Crystal record: Zr3Ta6BC2 (C2/m)

This crystal was modelled from ZrTa2C (Cmmm) by replacing 33.3% of the C by B in an ordered pattern.

How was it computed?
The geometry is from PBEsol (420 eV cutoff) under symmetry constraints. Values from the hybrid HSE06, the machine-learned potential PET-MAD-S 1.6 and r2SCAN follow a separate relaxation.

Computing times, on virtual CPUs of a shared Intel Xeon server
Method | k-points | One run
PBEsol | 5×5×5 | 70 s on 1 CPU
r2SCAN | 5×5×5 | 1.7 min on 1 CPU
HSE12s | 5×5×5 | 3.5 min on 4 CPUs
HSE06 | 5×5×5 | 3.2 min on 4 CPUs
PET-MAD-S 1.6 | n/a | under 1 s on 1 CPU
One run is the wall time to compute the 12-atom cell from scratch, at fixed geometry with those k-points, plus any analysis of its bands, orbitals and charges, which differs between methods.

PBEsol: This metal's shear constants change too much with the k-mesh or smearing to give. The formation energy's elemental references include diamond-cubic C. HSE06 tends to make a metal's bands too wide and its moments too large, so a GGA is often nearer to measurement. The density of states is a broadened average over interpolated bands, and can be 20% or more from the value at the Fermi level itself.

Where are the atoms?
The crystal is monoclinic, C2/m (No. 12), with a = 7.817 Å, b = 8.723 Å, c = 5.706 Å, β = 95.1°. Its sites are B 2b (0, 1/2, 0); C 4i (0.165, 0, 0.667); Zr 4i (0.332, 0, 0.340), 2a (0, 0, 0); Ta 8j (0.171, 0.326, 0.171), 4h (0, 0.170, 1/2).

What does the calculation predict?
Property | PBEsol | HSE06 | PET-MAD-S 1.6 | r2SCAN
Formation energy (eV/atom) | −0.359 | −0.449 | −0.360 | −0.416
Volume per atom (Å³) | 16.15 | 16.47 | 16.58 | 16.54
Bulk modulus (GPa) | 180 | n/a | n/a | 179
Density of states within 0.4 eV of E_F (states/eV per atom) | 0.59 | 0.40 | n/a | 0.53

It has no band gap in PBEsol, and the states at the Fermi level are mainly Ta d and Zr d. It has none in HSE12s or HSE06 either.

What is known of its stability?
At 0 K, PET-MAD-S 1.6 finds it unstable against strain. Its PBEsol energy of mixing from ZrTa2C and ZrTa2B in the Cmmm structure is −6 meV/atom.